Relaxed structures: HfVS2Se2

In a sheet of HfVS2Se2, one Se atom in 12 (next to 2 Hf and 1 V) was replaced by Sb or Te. All runs used one cell of 36 atoms, in which the atoms and the in-plane lattice relaxed.

A sheet of HfVS2Se2, spin-polarized, relaxed in PBEsol:
36
Lattice="10.3576 5.9947 0 -10.3576 5.9947 0 0 0 16.1002" pbc="T T F"
Se -6.905 4.068 6.507
Se -3.453 4.068 6.507
Se 0 4.068 6.507
Se 3.453 4.068 6.507
Se 6.905 4.068 6.507
Se 0 10.062 6.507
Se -8.631 6.922 6.563
Se -5.179 6.922 6.563
Se -1.726 6.922 6.563
Se 1.726 6.922 6.563
Se 5.179 6.922 6.563
Se 8.631 6.922 6.563
V -6.905 5.975 8.141
V -3.453 5.975 8.141
V 0 5.975 8.141
V 3.453 5.975 8.141
V 6.905 5.975 8.141
V 0 11.97 8.141
Hf -1.726 2.996 8.211
Hf 1.726 2.996 8.211
Hf -5.179 8.991 8.211
Hf -1.726 8.991 8.211
Hf 1.726 8.991 8.211
Hf 5.179 8.991 8.211
S -8.631 5.115 9.505
S -5.179 5.115 9.505
S -1.726 5.115 9.505
S 1.726 5.115 9.505
S 5.179 5.115 9.505
S 8.631 5.115 9.505
S 0 1.9 9.598
S -6.905 7.895 9.598
S -3.453 7.895 9.598
S 0 7.895 9.598
S 3.453 7.895 9.598
S 6.905 7.895 9.598

A sheet of HfVS2Se2, spin-polarized, relaxed in r2SCAN:
36
Lattice="10.6374 6.1322 0 -10.6374 6.1322 0 0 0 16.1002" pbc="T T F"
Se -7.092 4.135 6.528
Se -3.546 4.135 6.528
Se 0 4.135 6.528
Se 3.546 4.135 6.528
Se 7.092 4.135 6.528
Se 0 10.267 6.528
Se -8.865 7.079 6.583
Se -5.319 7.079 6.583
Se -1.773 7.079 6.583
Se 1.773 7.079 6.583
Se 5.319 7.079 6.583
Se 8.865 7.079 6.583
Hf -5.319 3.067 8.203
Hf -1.773 3.067 8.203
Hf 1.773 3.067 8.203
Hf 5.319 3.067 8.203
V -7.092 6.122 8.155
V -3.546 6.122 8.155
V 0 6.122 8.155
V 3.546 6.122 8.155
V 7.092 6.122 8.155
Hf -1.773 9.199 8.203
Hf 1.773 9.199 8.203
V 0 12.254 8.155
S -8.865 5.218 9.482
S -5.319 5.218 9.482
S -1.773 5.218 9.482
S 1.773 5.218 9.482
S 5.319 5.218 9.482
S 8.865 5.218 9.482
S 0 1.974 9.574
S -7.092 8.106 9.574
S -3.546 8.106 9.574
S 0 8.106 9.574
S 3.546 8.106 9.574
S 7.092 8.106 9.574

Te substituting for Se (next to 2 Hf and 1 V) in a sheet of HfVS2Se2, 1 in 12, spin-polarized, relaxed in PBEsol:
36
Lattice="10.3843 6.0041 0 -10.3843 6.0041 0 0 0 16.1002" pbc="T T F"
Te 0 4.068 6.253
Se -6.914 4.08 6.51
Se -3.457 4.072 6.521
Se 3.457 4.072 6.521
Se 6.914 4.08 6.51
Se 0 10.077 6.514
Se -8.658 6.927 6.584
Se -5.197 6.944 6.56
Se -1.744 6.938 6.567
Se 1.744 6.938 6.567
Se 5.197 6.944 6.56
Se 8.658 6.927 6.584
V -6.889 5.987 8.149
V -3.503 5.997 8.131
V 3.503 5.997 8.131
V 6.889 5.987 8.149
Hf -5.201 3.012 8.218
Hf 5.201 3.012 8.218
V 0 6.001 8.162
Hf -1.735 9.006 8.21
Hf 1.735 9.006 8.21
V 0 11.966 8.159
Hf -1.762 2.966 8.253
Hf 1.762 2.966 8.253
S -8.646 5.121 9.504
S -5.19 5.119 9.53
S -1.724 5.124 9.475
S 1.724 5.124 9.475
S 5.19 5.119 9.53
S 8.646 5.121 9.504
S 0 1.906 9.607
S -6.898 7.904 9.618
S -3.464 7.909 9.599
S 0 7.916 9.594
S 3.464 7.909 9.599
S 6.898 7.904 9.618

Te substituting for Se (next to 2 Hf and 1 V) in a sheet of HfVS2Se2, 1 in 12, spin-polarized, relaxed in r2SCAN:
36
Lattice="10.6642 6.1472 0 -10.6642 6.1472 0 0 0 16.1002" pbc="T T F"
Te 0 4.151 6.268
Se -7.094 4.148 6.524
Se -3.531 4.138 6.546
Se 3.531 4.138 6.546
Se 7.094 4.148 6.524
Se 0 10.295 6.529
Se -8.899 7.102 6.607
Se -5.341 7.102 6.585
Se -1.787 7.097 6.583
Se 1.787 7.097 6.583
Se 5.341 7.102 6.585
Se 8.899 7.102 6.607
V -3.568 6.153 8.137
V 3.568 6.153 8.137
Hf -5.346 3.083 8.205
Hf 5.346 3.083 8.205
V -7.094 6.135 8.163
V 7.094 6.135 8.163
V 0 6.152 8.193
Hf -1.779 9.233 8.189
Hf 1.779 9.233 8.189
V 0 12.266 8.181
Hf -1.818 3.032 8.27
Hf 1.818 3.032 8.27
S -8.879 5.221 9.487
S -5.326 5.23 9.485
S -1.765 5.229 9.464
S 1.765 5.229 9.464
S 5.326 5.23 9.485
S 8.879 5.221 9.487
S 0 1.985 9.595
S -7.08 8.122 9.602
S -3.551 8.131 9.567
S 0 8.136 9.559
S 3.551 8.131 9.567
S 7.08 8.122 9.602

Te substituting for Se (next to 2 Hf and 1 V) in a sheet of HfVS2Se2, 1 in 12, spin-polarized, relaxed in HSE03:
36
Lattice="10.7798 6.0972 0 -10.7798 6.0972 0 0 0 16.1002" pbc="T T F"
Te 0 4.206 6.324
Se -7.152 4.07 6.462
Se 7.152 4.07 6.462
Se 0 10.255 6.496
Se -1.722 1.01 6.61
Se 1.722 1.01 6.61
Se -3.51 4.058 6.552
Se 3.51 4.058 6.552
Se -1.727 6.94 6.606
Se 1.727 6.94 6.606
Se -5.407 7.008 6.554
Se 5.407 7.008 6.554
V -7.134 6.094 8.143
V -3.62 6.074 8.148
V 3.62 6.074 8.148
V 7.134 6.094 8.143
Hf -1.832 9.207 8.11
Hf 1.832 9.207 8.11
V 0 0.032 8.16
Hf -5.362 9.134 8.189
Hf 5.362 9.134 8.189
V 0 6.236 8.346
Hf -1.874 3.012 8.354
Hf 1.874 3.012 8.354
S -9.005 5.173 9.441
S 9.005 5.173 9.441
S -5.399 5.166 9.483
S -1.767 5.191 9.515
S 1.767 5.191 9.515
S 5.399 5.166 9.483
S -3.561 8.082 9.532
S 3.561 8.082 9.532
S 0 1.922 9.615
S -7.126 8.049 9.626
S 7.126 8.049 9.626
S 0 8.116 9.559
